Relaxed structures: FeRh

In FeRh, every Fe atom was replaced by Ti or Zr. Each began in the structure of FeRh, and the atoms and the lattice relaxed within its symmetry.

FeRh (Pm-3m), spin-polarized, relaxed in WC (GPAW):
{"group": "Pm-3m", "cell": {"a": 2.979}, "sites": [["Fe", "1a", 0, 0, 0], ["Rh", "1b", 0.5, 0.5, 0.5]]}

TiRh (Pm-3m), unstable to distortion according to a learned potential, relaxed in PBE (VASP):
{"group": "Pm-3m", "cell": {"a": 3.108}, "sites": [["Rh", "1b", 0.5, 0.5, 0.5], ["Ti", "1a", 0, 0, 0]]}

TiRh (Pm-3m), unstable to distortion according to a learned potential, relaxed in WC (GPAW):
{"group": "Pm-3m", "cell": {"a": 3.082}, "sites": [["Rh", "1b", 0.5, 0.5, 0.5], ["Ti", "1a", 0, 0, 0]]}

ZrRh (Pm-3m), unstable to distortion according to a learned potential, relaxed in PBE (VASP):
{"group": "Pm-3m", "cell": {"a": 3.295}, "sites": [["Rh", "1b", 0.5, 0.5, 0.5], ["Zr", "1a", 0, 0, 0]]}

ZrRh (Pm-3m), unstable to distortion according to a learned potential, relaxed in WC (GPAW):
{"group": "Pm-3m", "cell": {"a": 3.262}, "sites": [["Rh", "1b", 0.5, 0.5, 0.5], ["Zr", "1a", 0, 0, 0]]}

TiRh (Pm-3m), held on the lattice of FeRh, relaxed in PBE (VASP):
{"group": "Pm-3m", "cell": {"a": 3.006}, "sites": [["Rh", "1b", 0.5, 0.5, 0.5], ["Ti", "1a", 0, 0, 0]]}

TiRh (Pm-3m), held on the lattice of FeRh, relaxed in WC (GPAW):
{"group": "Pm-3m", "cell": {"a": 2.979}, "sites": [["Rh", "1b", 0.5, 0.5, 0.5], ["Ti", "1a", 0, 0, 0]]}

TiRh (Pm-3m), held on the lattice of FeRh, relaxed in r2SCAN (VASP):
{"group": "Pm-3m", "cell": {"a": 2.993}, "sites": [["Rh", "1b", 0.5, 0.5, 0.5], ["Ti", "1a", 0, 0, 0]]}
